Magnetic moments of Dy2Cr3Fe14P3 (R-3m)

The starting structure is that of Nd2Fe17N3 (R-3m), with Nd replaced by Dy, the Fe on one of its sites replaced by Cr, and N replaced by P.

VASP relaxed the atoms and the lattice in PBE, with PBE PAW potentials (P, Cr_pv, Fe_pv, Dy_3), a 520 eV cutoff, Gaussian smearing of 0.1 eV and 4×4×4 k-points along the computed cell's own vectors. The spins are collinear and spin–orbit coupling is left out, so no moment has an orbital part. An atom's moment is the part within a sphere round it, so the atoms' moments needn't add up to the cell's. In a test, such moments on V to Ni lay typically 0.2 to 0.4 μB from measured ordered moments.

Computing times, on virtual CPUs of a shared Intel Xeon server
Method | k-points | Work | Runs | Total CPU time
PBE (VASP) | 4×4×4 | 1 cell of 22 atoms, relaxed | 4 | 14 h
A total includes any relaxation, mostly from another method's geometry, and further runs for band edges, spin states, other properties or references, whose cells and meshes can differ.

A machine-learned potential finds that the relaxed structure, once disturbed, distorts and gains about 68 meV per atom or more. The 4f electrons of Dy are frozen in the core, as in Dy³⁺, so no computed moment includes theirs. By Hund's rules the free ion has 10 μB, from spin and orbit together, and a crystal's field can lower that. The PBE formation energy is against the pure elements, each relaxed by the same method, and has no fitted corrections. In a test on known compounds, such values lay typically 0.05 eV per atom from measured enthalpies, and over 0.18 in one case of ten. It doesn't show whether the crystal is stable against other compounds.

The crystal is trigonal (R-3m). Its 22-atom cell in fractional coordinates:
a, b, c = 6.777, 6.777, 6.777 Å; α, β, γ = 83.9°, 83.9°, 83.9°
P 0.5 0.5 0
P 0 0.5 0.5
P 0.5 0 0.5
Cr 0 0.5 0
Cr 0.5 0 0
Cr 0 0 0.5
Fe 0.9045 0.9045 0.9045
Fe 0.2628 0 0.7372
Fe 0 0.7372 0.2628
Fe 0.7372 0.2628 0
Fe 0.7372 0 0.2628
Fe 0 0.2628 0.7372
Fe 0.2628 0.7372 0
Fe 0.6764 0.6764 0.1557
Fe 0.6764 0.1557 0.6764
Fe 0.1557 0.6764 0.6764
Fe 0.8443 0.3236 0.3236
Fe 0.3236 0.3236 0.8443
Fe 0.3236 0.8443 0.3236
Fe 0.0955 0.0955 0.0955
Dy 0.6505 0.6505 0.6505
Dy 0.3495 0.3495 0.3495

Spin moments in μB, without the 4f electrons of Dy, in the same order of atoms:
PBE: −0.04 −0.04 −0.04 −2.69 −2.69 −2.69 2.54 1.72 1.72 1.72 1.72 1.72 1.72 2.30 2.30 2.30 2.30 2.30 2.30 2.54 −0.09 −0.09

Net spin moment of the 22-atom cell, without the 4f electrons of Dy: PBE gives 19.93 μB
Formation energy: PBE gives −0.044 eV/atom
Volume: PBE gives 13.92 Å³ per atom

In PBE the state given has antiparallel spins that don't cancel, and no gap or one of under 0.1 eV. Its spins started with sizes of 3 μB on Cr and 3 μB on Fe. The crystal was relaxed from a start with parallel spins. No other order was tried, so the true one is left open. The relaxation kept the symmetry of the atoms and their starting spins. Any distortions of under 0.02 Å were then averaged out.